Relaxed structures: AuAlO2

Films of AuAlO2 with (10-10) faces were cut to different thicknesses. Each has the bulk's composition, and bare surfaces. The in-plane lattice was held at the bulk's, and all atoms relaxed.

AuAlO2 (P63/mmc), relaxed in PBE (GPAW):
{"group": "P6_3/mmc", "cell": {"a": 2.939, "c": 12.417}, "sites": [["Al", "2a", 0, 0, 0], ["Au", "2c", "1/3", "2/3", 0.25], ["O", "4f", "1/3", "2/3", 0.0766]]}

The (10-10) surface of AuAlO2 (P63/mmc), 5.1 Å film, relaxed in PBE (GPAW):
16
Lattice="2.9392 0 0 0 12.4168 0 0 0 17.2323" pbc="T T F"
Au 0 3.104 6.469
O 0 1.006 6.581
O 0 5.202 6.581
Al 1.47 0.3 7.421
Al 1.47 5.908 7.421
O 0 7.149 8.025
Au 0 9.313 8.006
O 0 11.476 8.025
O 1.47 0.941 9.207
Au 1.47 3.104 9.226
O 1.47 5.268 9.207
Al 0 6.509 9.811
Al 0 12.117 9.811
O 1.47 7.215 10.652
O 1.47 11.411 10.652
Au 1.47 9.313 10.763

The (10-10) surface of AuAlO2 (P63/mmc), 7.6 Å film, relaxed in PBE (GPAW):
24
Lattice="2.9392 0 0 0 12.4168 0 0 0 19.7717" pbc="T T F"
Au 0 3.104 6.423
O 0 0.977 6.547
O 0 5.232 6.547
Al 1.47 0.238 7.386
Al 1.47 5.97 7.386
O 0 7.136 8.086
Au 0 9.313 8.056
O 0 11.489 8.086
O 1.47 0.972 9.117
Au 1.47 3.104 9.099
O 1.47 5.236 9.117
Al 0 0 9.886
Al 0 6.208 9.886
O 1.47 7.18 10.655
Au 1.47 9.313 10.673
O 1.47 11.445 10.655
O 0 0.928 11.686
Au 0 3.104 11.716
O 0 5.28 11.686
Al 1.47 6.447 12.386
Al 1.47 12.178 12.386
O 0 7.185 13.225
O 0 11.44 13.225
Au 0 9.313 13.348

The (10-10) surface of AuAlO2 (P63/mmc), 10.2 Å film, relaxed in PBE (GPAW):
32
Lattice="2.9392 0 0 0 12.4168 0 0 0 22.311" pbc="T T F"
Au 0 3.104 6.413
O 0 0.97 6.537
O 0 5.238 6.537
Al 1.47 0.237 7.381
Al 1.47 5.971 7.381
O 0 7.151 8.082
Au 0 9.313 8.06
O 0 11.475 8.082
O 1.47 0.955 9.102
Au 1.47 3.104 9.06
O 1.47 5.254 9.102
Al 0 6.246 9.881
Al 0 12.379 9.881
O 1.47 7.166 10.714
Au 1.47 9.313 10.686
O 1.47 11.46 10.714
O 0 0.957 11.597
Au 0 3.104 11.625
O 0 5.251 11.597
Al 1.47 0.037 12.43
Al 1.47 6.171 12.43
O 0 7.163 13.209
O 0 11.462 13.209
Au 0 9.313 13.251
O 1.47 0.942 14.229
O 1.47 5.266 14.229
Au 1.47 3.104 14.251
Al 0 6.445 14.93
Al 0 12.18 14.93
O 1.47 7.179 15.774
O 1.47 11.447 15.774
Au 1.47 9.313 15.898

The (10-10) surface of AuAlO2 (P63/mmc), 12.7 Å film, relaxed in PBE (GPAW):
40
Lattice="2.9392 0 0 0 12.4168 0 0 0 24.8504" pbc="T T F"
Au 0 3.104 6.41
O 0 0.97 6.534
O 0 5.239 6.534
Al 1.47 0.234 7.377
Al 1.47 5.975 7.377
O 0 7.153 8.077
Au 0 9.313 8.054
O 0 11.472 8.077
Au 1.47 3.104 9.048
O 1.47 0.95 9.097
O 1.47 5.258 9.097
Al 0 6.244 9.881
Al 0 12.381 9.881
O 1.47 7.181 10.711
Au 1.47 9.313 10.689
O 1.47 11.444 10.711
O 0 0.937 11.579
Au 0 3.104 11.591
O 0 5.271 11.579
Al 1.47 0 12.425
Al 1.47 6.208 12.425
O 0 7.146 13.271
Au 0 9.313 13.259
O 0 11.479 13.271
O 1.47 0.973 14.139
O 1.47 5.236 14.139
Au 1.47 3.104 14.161
Al 0 0.035 14.97
Al 0 6.173 14.97
O 1.47 7.158 15.753
Au 1.47 9.313 15.802
O 1.47 11.467 15.753
O 0 0.945 16.773
Au 0 3.104 16.796
O 0 5.264 16.773
Al 1.47 6.442 17.473
Al 1.47 12.183 17.473
O 0 7.178 18.316
O 0 11.447 18.316
Au 0 9.313 18.44
